Computed properties of Ba2Cd2Cu4ZnHg (C222)

This crystal was built from BaMgAu2Zn (I-4m2) by replacing Mg by Cd, then replacing Au by Cu, then replacing 50% of the Zn by Hg in an ordered pattern.

The geometry is from PBEsol (420 eV cutoff) under symmetry constraints. Values from the hybrid HSE06, the machine-learned potential PET-MAD-S 1.6 and r2SCAN follow a separate relaxation.

Computing times, on virtual CPUs of a shared AMD EPYC server
Method | k-points | One run
PBEsol | 6×5×6 | 2.1 min on 1 CPU
r2SCAN | 6×5×6 | 1.7 min on 1 CPU
HSE06 | 6×5×6 | 3.3 min on 8 CPUs
PET-MAD-S 1.6 | n/a | under 1 s on 1 CPU
One run is the wall time to compute the 10-atom cell from scratch, at fixed geometry with those k-points, plus any analysis of its bands, orbitals and charges, which differs between methods.

HSE06 tends to make a metal's bands too wide and its moments too large, so a GGA is often nearer to measurement. The density of states is a broadened average over interpolated bands, and can be 20% or more from the value at the Fermi level itself.

Property | PBEsol | HSE06 | PET-MAD-S 1.6 | r2SCAN
Formation energy (eV/atom) | −0.084 | −0.116 | −0.123 | −0.096
Volume per atom (Å³) | 21.51 | 23.43 | 22.22 | 22.43
Bulk modulus (GPa) | 56 | 43 | 53 | 52
Density of states within 0.4 eV of E_F (states/eV per atom) | 0.52 | 0.45 | n/a | 0.52
Shear modulus (GPa) | 17 | 14 | 16 | 14
Debye temperature from elasticity (K) | 178 | 160 | 174 | 160

It has no band gap in PBEsol. It has none in HSE06 either.

At 0 K, PBEsol finds no imaginary vibration at the zone centre.

data_Ba2Cd2Cu4ZnHg
_symmetry_space_group_name_H-M 'C222'
_symmetry_Int_Tables_number 21
_cell_length_a 6.234
_cell_length_b 11.019
_cell_length_c 6.263
_cell_angle_alpha 90
_cell_angle_beta 90
_cell_angle_gamma 90
loop_
_atom_site_label
_atom_site_fract_x
_atom_site_fract_y
_atom_site_fract_z
Cd1 0 0.5 0.5
Cd2 0 0 0
Hg1 0 0.5 0
Zn1 0 0 0.5
Ba1 0.25 0.75 0.2479
Cu1 0.2386 0.138 0.2636